Trigonal LaYPd2Ga2 from first principles

This crystal was modelled from LaScPd2Ga2 (P-3m1) by replacing Sc by Y.

Method
Structure relaxed by r2SCAN in our DFT code. Relaxed separately: PBEsol (our DFT code).

Computing times, on virtual CPUs of a shared Intel Xeon server
Method | k-points | One run
r2SCAN (our DFT code) | 10×10×5 | 75 s on 1 CPU
PBEsol (our DFT code) | 10×10×5 | 62 s on 1 CPU
r2SCAN+rVV10 (VASP) | 10×10×5 | not given
HSE06 (our DFT code) | 8×8×4 | 96 s on 4 CPUs
One run is the wall time to compute the 6-atom cell from scratch, at fixed geometry with those k-points, plus any analysis of its bands, orbitals and charges, which differs between methods.

A machine-learned potential finds that this structure, once disturbed, distorts and gains at least 14 meV per atom. The plasma energy is the unscreened one, from the bands' slopes on the Fermi surface, which was sampled on a fine grid of its own, and not on the k-mesh. It is not the plasmon's energy, which is shifted by transitions between bands. Among metals that have been measured, Drude fits to optical data mostly come within 10% of such values for simple and noble metals. They are up to about 40% lower for transition metals and their compounds, and lower still for strongly correlated ones. The mean over directions is a root mean square. The product ρλ of resistivity and mean free path follows from the Fermi surface alone, which was sampled on a fine grid of its own, and not on the k-mesh. It assumes one mean free path λ for all electrons, and gives neither ρ nor λ by itself. The smaller it is, the less resistivity a thin film's or wire's surfaces add. As a guide to real films it is rough: among metals that have been measured, fits to resistivity against thickness match it for some, and are larger for most, at times tenfold. The mean over directions is a harmonic one.

Properties
Formation energy (eV/atom): r2SCAN gives −0.895, PBEsol gives −0.849
Volume per atom (Å³): r2SCAN gives 21.38, PBEsol gives 20.49
Drude plasma energy (mean over directions), in eV: r2SCAN gives 4.26, PBEsol gives 4.15
Resistivity times mean free path, ρλ (mean over directions), in 10⁻¹⁶ Ω m²: r2SCAN gives 12.3, PBEsol gives 13.2

It has no band gap in r2SCAN. It has none in HSE06 either. VdW-DF2 in the program VASP disagrees on the volume per atom, giving 23.42 Å³.

Stability
At 0 K, PBEsol finds no imaginary vibration at the zone centre, though the machine-learned potential MACE-MPA-0 finds it unstable, with imaginary vibration in a supercell of 48 atoms (down to 41i cm⁻¹).

Structure
data_LaYPd2Ga2
_symmetry_space_group_name_H-M 'P-3m1'
_symmetry_Int_Tables_number 164
_cell_length_a 4.49
_cell_length_b 4.49
_cell_length_c 7.347
_cell_angle_alpha 90
_cell_angle_beta 90
_cell_angle_gamma 120
loop_
_atom_site_label
_atom_site_fract_x
_atom_site_fract_y
_atom_site_fract_z
Y1 0 0 0.5
Ga1 0.6667 0.3333 0.2789
Pd1 0.3333 0.6667 0.2804
La1 0 0 0